Relaxed structures: Ga8Se5S3

Biaxial strain was applied to Ga8Se5S3 in the (0001) plane. Positive strain is tensile. The atoms and the rest of the lattice relaxed, so that the only stress is the imposed one.

Ga8Se5S3 (P3m1), relaxed in r2SCAN+D3(BJ):
{"group": "P3m1", "cell": {"a": 3.689, "c": 31.797}, "sites": [["Ga", "1b", "1/3", "2/3", 0.0893], ["Ga", "1b", "1/3", "2/3", 0.166], ["Ga", "1b", "1/3", "2/3", 0.5856], ["Ga", "1b", "1/3", "2/3", 0.6619], ["Ga", "1c", "2/3", "1/3", 0.3298], ["Ga", "1c", "2/3", "1/3", 0.4063], ["Ga", "1c", "2/3", "1/3", 0.8412], ["Ga", "1c", "2/3", "1/3", 0.9175], ["S", "1b", "1/3", "2/3", 0.2978], ["S", "1c", "2/3", "1/3", 0.0573], ["S", "1c", "2/3", "1/3", 0.1978], ["Se", "1b", "1/3", "2/3", 0.4435], ["Se", "1b", "1/3", "2/3", 0.8039], ["Se", "1b", "1/3", "2/3", 0.9547], ["Se", "1c", "2/3", "1/3", 0.5483], ["Se", "1c", "2/3", "1/3", 0.6991]]}

Ga8Se5S3 (P3m1), relaxed in PBE+D3(BJ):
{"group": "P3m1", "cell": {"a": 3.704, "c": 31.517}, "sites": [["Ga", "1b", "1/3", "2/3", 0.0886], ["Ga", "1b", "1/3", "2/3", 0.1664], ["Ga", "1b", "1/3", "2/3", 0.585], ["Ga", "1b", "1/3", "2/3", 0.6625], ["Ga", "1c", "2/3", "1/3", 0.3296], ["Ga", "1c", "2/3", "1/3", 0.4072], ["Ga", "1c", "2/3", "1/3", 0.8404], ["Ga", "1c", "2/3", "1/3", 0.9178], ["S", "1b", "1/3", "2/3", 0.2968], ["S", "1c", "2/3", "1/3", 0.0557], ["S", "1c", "2/3", "1/3", 0.1991], ["Se", "1b", "1/3", "2/3", 0.4455], ["Se", "1b", "1/3", "2/3", 0.802], ["Se", "1b", "1/3", "2/3", 0.9561], ["Se", "1c", "2/3", "1/3", 0.5467], ["Se", "1c", "2/3", "1/3", 0.7008]]}

Ga8Se5S3 (P3m1), -1% biaxial strain in the (0001) plane, relaxed in r2SCAN+D3(BJ):
{"group": "P3m1", "cell": {"a": 3.652, "c": 31.961}, "sites": [["Ga", "1b", "1/3", "2/3", 0.0894], ["Ga", "1b", "1/3", "2/3", 0.1657], ["Ga", "1b", "1/3", "2/3", 0.5858], ["Ga", "1b", "1/3", "2/3", 0.6617], ["Ga", "1c", "2/3", "1/3", 0.3301], ["Ga", "1c", "2/3", "1/3", 0.4062], ["Ga", "1c", "2/3", "1/3", 0.8414], ["Ga", "1c", "2/3", "1/3", 0.9173], ["S", "1b", "1/3", "2/3", 0.2977], ["S", "1c", "2/3", "1/3", 0.057], ["S", "1c", "2/3", "1/3", 0.1979], ["Se", "1b", "1/3", "2/3", 0.4437], ["Se", "1b", "1/3", "2/3", 0.8038], ["Se", "1b", "1/3", "2/3", 0.9548], ["Se", "1c", "2/3", "1/3", 0.5482], ["Se", "1c", "2/3", "1/3", 0.6993]]}

Ga8Se5S3 (P3m1), -1% biaxial strain in the (0001) plane, relaxed in PBE+D3(BJ):
{"group": "P3m1", "cell": {"a": 3.667, "c": 31.677}, "sites": [["Ga", "1b", "1/3", "2/3", 0.0887], ["Ga", "1b", "1/3", "2/3", 0.1661], ["Ga", "1b", "1/3", "2/3", 0.5853], ["Ga", "1b", "1/3", "2/3", 0.6623], ["Ga", "1c", "2/3", "1/3", 0.3298], ["Ga", "1c", "2/3", "1/3", 0.407], ["Ga", "1c", "2/3", "1/3", 0.8406], ["Ga", "1c", "2/3", "1/3", 0.9176], ["S", "1b", "1/3", "2/3", 0.2966], ["S", "1c", "2/3", "1/3", 0.0555], ["S", "1c", "2/3", "1/3", 0.1992], ["Se", "1b", "1/3", "2/3", 0.4457], ["Se", "1b", "1/3", "2/3", 0.8019], ["Se", "1b", "1/3", "2/3", 0.9562], ["Se", "1c", "2/3", "1/3", 0.5466], ["Se", "1c", "2/3", "1/3", 0.7009]]}

Ga8Se5S3 (P3m1), -0.5% biaxial strain in the (0001) plane, relaxed in r2SCAN+D3(BJ):
{"group": "P3m1", "cell": {"a": 3.671, "c": 31.88}, "sites": [["Ga", "1b", "1/3", "2/3", 0.0893], ["Ga", "1b", "1/3", "2/3", 0.1658], ["Ga", "1b", "1/3", "2/3", 0.5857], ["Ga", "1b", "1/3", "2/3", 0.6618], ["Ga", "1c", "2/3", "1/3", 0.3299], ["Ga", "1c", "2/3", "1/3", 0.4062], ["Ga", "1c", "2/3", "1/3", 0.8413], ["Ga", "1c", "2/3", "1/3", 0.9174], ["S", "1b", "1/3", "2/3", 0.2978], ["S", "1c", "2/3", "1/3", 0.0571], ["S", "1c", "2/3", "1/3", 0.1979], ["Se", "1b", "1/3", "2/3", 0.4436], ["Se", "1b", "1/3", "2/3", 0.8038], ["Se", "1b", "1/3", "2/3", 0.9548], ["Se", "1c", "2/3", "1/3", 0.5483], ["Se", "1c", "2/3", "1/3", 0.6992]]}

Ga8Se5S3 (P3m1), -0.5% biaxial strain in the (0001) plane, relaxed in PBE+D3(BJ):
{"group": "P3m1", "cell": {"a": 3.685, "c": 31.598}, "sites": [["Ga", "1b", "1/3", "2/3", 0.0886], ["Ga", "1b", "1/3", "2/3", 0.1662], ["Ga", "1b", "1/3", "2/3", 0.5852], ["Ga", "1b", "1/3", "2/3", 0.6623], ["Ga", "1c", "2/3", "1/3", 0.3297], ["Ga", "1c", "2/3", "1/3", 0.4071], ["Ga", "1c", "2/3", "1/3", 0.8405], ["Ga", "1c", "2/3", "1/3", 0.9177], ["S", "1b", "1/3", "2/3", 0.2967], ["S", "1c", "2/3", "1/3", 0.0556], ["S", "1c", "2/3", "1/3", 0.1992], ["Se", "1b", "1/3", "2/3", 0.4456], ["Se", "1b", "1/3", "2/3", 0.802], ["Se", "1b", "1/3", "2/3", 0.9561], ["Se", "1c", "2/3", "1/3", 0.5466], ["Se", "1c", "2/3", "1/3", 0.7008]]}

Ga8Se5S3 (P3m1), +0.5% biaxial strain in the (0001) plane, relaxed in r2SCAN+D3(BJ):
{"group": "P3m1", "cell": {"a": 3.708, "c": 31.714}, "sites": [["Ga", "1b", "1/3", "2/3", 0.0892], ["Ga", "1b", "1/3", "2/3", 0.1661], ["Ga", "1b", "1/3", "2/3", 0.5854], ["Ga", "1b", "1/3", "2/3", 0.662], ["Ga", "1c", "2/3", "1/3", 0.3296], ["Ga", "1c", "2/3", "1/3", 0.4063], ["Ga", "1c", "2/3", "1/3", 0.8411], ["Ga", "1c", "2/3", "1/3", 0.9177], ["S", "1b", "1/3", "2/3", 0.2978], ["S", "1c", "2/3", "1/3", 0.0574], ["S", "1c", "2/3", "1/3", 0.1978], ["Se", "1b", "1/3", "2/3", 0.4434], ["Se", "1b", "1/3", "2/3", 0.804], ["Se", "1b", "1/3", "2/3", 0.9547], ["Se", "1c", "2/3", "1/3", 0.5483], ["Se", "1c", "2/3", "1/3", 0.6991]]}

Ga8Se5S3 (P3m1), +0.5% biaxial strain in the (0001) plane, relaxed in PBE+D3(BJ):
{"group": "P3m1", "cell": {"a": 3.722, "c": 31.433}, "sites": [["Ga", "1b", "1/3", "2/3", 0.0885], ["Ga", "1b", "1/3", "2/3", 0.1665], ["Ga", "1b", "1/3", "2/3", 0.5849], ["Ga", "1b", "1/3", "2/3", 0.6626], ["Ga", "1c", "2/3", "1/3", 0.3294], ["Ga", "1c", "2/3", "1/3", 0.4073], ["Ga", "1c", "2/3", "1/3", 0.8403], ["Ga", "1c", "2/3", "1/3", 0.918], ["S", "1b", "1/3", "2/3", 0.2968], ["S", "1c", "2/3", "1/3", 0.0558], ["S", "1c", "2/3", "1/3", 0.199], ["Se", "1b", "1/3", "2/3", 0.4454], ["Se", "1b", "1/3", "2/3", 0.8021], ["Se", "1b", "1/3", "2/3", 0.9561], ["Se", "1c", "2/3", "1/3", 0.5467], ["Se", "1c", "2/3", "1/3", 0.7007]]}

Ga8Se5S3 (P3m1), +1% biaxial strain in the (0001) plane, relaxed in r2SCAN+D3(BJ):
{"group": "P3m1", "cell": {"a": 3.726, "c": 31.627}, "sites": [["Ga", "1b", "1/3", "2/3", 0.0891], ["Ga", "1b", "1/3", "2/3", 0.1662], ["Ga", "1b", "1/3", "2/3", 0.5853], ["Ga", "1b", "1/3", "2/3", 0.6621], ["Ga", "1c", "2/3", "1/3", 0.3295], ["Ga", "1c", "2/3", "1/3", 0.4065], ["Ga", "1c", "2/3", "1/3", 0.841], ["Ga", "1c", "2/3", "1/3", 0.9178], ["S", "1b", "1/3", "2/3", 0.2979], ["S", "1c", "2/3", "1/3", 0.0575], ["S", "1c", "2/3", "1/3", 0.1977], ["Se", "1b", "1/3", "2/3", 0.4433], ["Se", "1b", "1/3", "2/3", 0.8041], ["Se", "1b", "1/3", "2/3", 0.9546], ["Se", "1c", "2/3", "1/3", 0.5484], ["Se", "1c", "2/3", "1/3", 0.699]]}

Ga8Se5S3 (P3m1), +1% biaxial strain in the (0001) plane, relaxed in PBE+D3(BJ):
{"group": "P3m1", "cell": {"a": 3.741, "c": 31.348}, "sites": [["Ga", "1b", "1/3", "2/3", 0.0884], ["Ga", "1b", "1/3", "2/3", 0.1667], ["Ga", "1b", "1/3", "2/3", 0.5848], ["Ga", "1b", "1/3", "2/3", 0.6627], ["Ga", "1c", "2/3", "1/3", 0.3292], ["Ga", "1c", "2/3", "1/3", 0.4073], ["Ga", "1c", "2/3", "1/3", 0.8402], ["Ga", "1c", "2/3", "1/3", 0.9181], ["S", "1b", "1/3", "2/3", 0.2968], ["S", "1c", "2/3", "1/3", 0.0559], ["S", "1c", "2/3", "1/3", 0.1989], ["Se", "1b", "1/3", "2/3", 0.4453], ["Se", "1b", "1/3", "2/3", 0.8022], ["Se", "1b", "1/3", "2/3", 0.956], ["Se", "1c", "2/3", "1/3", 0.5467], ["Se", "1c", "2/3", "1/3", 0.7006]]}

Ga8Se5S3 (P3m1), +1% biaxial strain in the (0001) plane, other dimensions held, relaxed in r2SCAN+D3(BJ):
{"group": "P3m1", "cell": {"a": 3.726, "c": 31.796}, "sites": [["Ga", "1b", "1/3", "2/3", 0.0893], ["Ga", "1b", "1/3", "2/3", 0.166], ["Ga", "1b", "1/3", "2/3", 0.5855], ["Ga", "1b", "1/3", "2/3", 0.6619], ["Ga", "1c", "2/3", "1/3", 0.3297], ["Ga", "1c", "2/3", "1/3", 0.4064], ["Ga", "1c", "2/3", "1/3", 0.8411], ["Ga", "1c", "2/3", "1/3", 0.9176], ["S", "1b", "1/3", "2/3", 0.2983], ["S", "1c", "2/3", "1/3", 0.0578], ["S", "1c", "2/3", "1/3", 0.1974], ["Se", "1b", "1/3", "2/3", 0.4431], ["Se", "1b", "1/3", "2/3", 0.8043], ["Se", "1b", "1/3", "2/3", 0.9543], ["Se", "1c", "2/3", "1/3", 0.5487], ["Se", "1c", "2/3", "1/3", 0.6986]]}

Ga8Se5S3 (P3m1), +1% biaxial strain in the (0001) plane, other dimensions held, relaxed in PBE+D3(BJ):
{"group": "P3m1", "cell": {"a": 3.741, "c": 31.516}, "sites": [["Ga", "1b", "1/3", "2/3", 0.0885], ["Ga", "1b", "1/3", "2/3", 0.1665], ["Ga", "1b", "1/3", "2/3", 0.5849], ["Ga", "1b", "1/3", "2/3", 0.6625], ["Ga", "1c", "2/3", "1/3", 0.3295], ["Ga", "1c", "2/3", "1/3", 0.4072], ["Ga", "1c", "2/3", "1/3", 0.8404], ["Ga", "1c", "2/3", "1/3", 0.9179], ["S", "1b", "1/3", "2/3", 0.2972], ["S", "1c", "2/3", "1/3", 0.0562], ["S", "1c", "2/3", "1/3", 0.1986], ["Se", "1b", "1/3", "2/3", 0.445], ["Se", "1b", "1/3", "2/3", 0.8025], ["Se", "1b", "1/3", "2/3", 0.9557], ["Se", "1c", "2/3", "1/3", 0.5471], ["Se", "1c", "2/3", "1/3", 0.7003]]}
